Relaxed structures: Nd2AlGaO6

Biaxial strain was applied to Nd2AlGaO6 in the (0001) plane. Positive strain is tensile. The atoms and the rest of the lattice relaxed, so that the only stress is the imposed one.

Nd2AlGaO6 (R-3), -1.5% biaxial strain in the (0001) plane, spin-polarized, relaxed in PBEsol (VASP):
{"group": "R-3", "cell": {"a": 5.311, "c": 13.092}, "sites": [["Al", "3b", 0, 0, 0.5], ["Ga", "3a", 0, 0, 0], ["Nd", "6c", 0, 0, 0.2499], ["O", "18f", 0.0066, 0.5647, 0.2485]]}

Nd2AlGaO6 (R-3), +1.5% biaxial strain in the (0001) plane, spin-polarized, relaxed in PBEsol (VASP):
{"group": "R-3", "cell": {"a": 5.473, "c": 12.843}, "sites": [["Al", "3b", 0, 0, 0.5], ["Ga", "3a", 0, 0, 0], ["Nd", "6c", 0, 0, 0.2507], ["O", "18f", 0.008, 0.5733, 0.2492]]}

Nd2AlGaO6 (R-3), +3% biaxial strain in the (0001) plane, spin-polarized, relaxed in PBEsol (VASP):
{"group": "R-3", "cell": {"a": 5.554, "c": 12.716}, "sites": [["Al", "3b", 0, 0, 0.5], ["Ga", "3a", 0, 0, 0], ["Nd", "6c", 0, 0, 0.2513], ["O", "18f", 0.0088, 0.5767, 0.2495]]}

Nd2AlGaO6 (R-3), +3% biaxial strain in the (0001) plane, other dimensions held, spin-polarized, relaxed in PBEsol (VASP):
{"group": "R-3", "cell": {"a": 5.554, "c": 12.963}, "sites": [["Al", "3b", 0, 0, 0.5], ["Ga", "3a", 0, 0, 0], ["Nd", "6c", 0, 0, 0.2515], ["O", "18f", 0.0086, 0.5767, 0.2494]]}
